Monoclinic Sr2ZnO3 from first principles

The starting structure is a calculated one from the Alexandria database (agm005623123).

Method
Our DFT code relaxed the cell in r2SCAN, with our DFT code's soft PAW datasets, plane waves to 500 eV, Gaussian smearing of 0.02 eV. A copy was also relaxed with PBEsol (our DFT code), the machine-learned potential MACE-MPA-0 and r2SCAN+D3(BJ) (our DFT code).

Computing times, on virtual CPUs of a shared Intel Xeon server
Method | k-points | One run
r2SCAN (our DFT code) | 4×4×2 | 2.4 min on 1 CPU
r2SCAN (VASP) | 4×4×2 | not given
PBEsol (our DFT code) | 4×4×2 | 91 s on 1 CPU
r2SCAN+D3(BJ) (our DFT code) | 4×4×2 | 58 s on 1 CPU
HSE06 (VASP) | 2×2×1 | not given
MACE-MPA-0 | n/a | under 1 s on 1 CPU
One run is the wall time to compute the 24-atom cell from scratch, at fixed geometry with those k-points, plus any analysis of its bands, orbitals and charges, which differs between methods. Semilocal runs correct the energies, forces and stresses of HSE06 (VASP) for a coarse k-mesh, and a single run's time leaves them out.

Structure
The crystal is monoclinic, C2/c (No. 15), with a = 5.598 Å, b = 10.886 Å, c = 11.907 Å, β = 94.0°. Its sites are O 4e (0, 0.3935, 1/4), 4e (0, 0.0129, 1/4), 8f (0.325, 0.1791, 0.1305), 8f (0.222, 0.0999, 0.5282); Zn 8f (0.278, 0.0047, 0.1617); Sr 8f (0.268, 0.3955, 0.0745), 8f (0.231, 0.2086, 0.3482). Sr has 6 O at 2.45 to 2.71 Å; Zn has 4 O at 1.94 to 1.98 Å.

Stability
At 0 K, PBEsol finds no imaginary vibration at the zone centre.

Properties
Property | Method and value
Formation energy (eV/atom) | r2SCAN gives −2.532, PBEsol gives −2.368, MACE-MPA-0 gives −2.420, r2SCAN+D3(BJ) gives −2.584
Mean static permittivity | r2SCAN+D3(BJ) gives 14.7
Bulk modulus (GPa) | PBEsol gives 88, MACE-MPA-0 gives 73
Mean electronic permittivity | r2SCAN+D3(BJ) gives 3.70
Shear modulus (GPa) | PBEsol gives 44, MACE-MPA-0 gives 39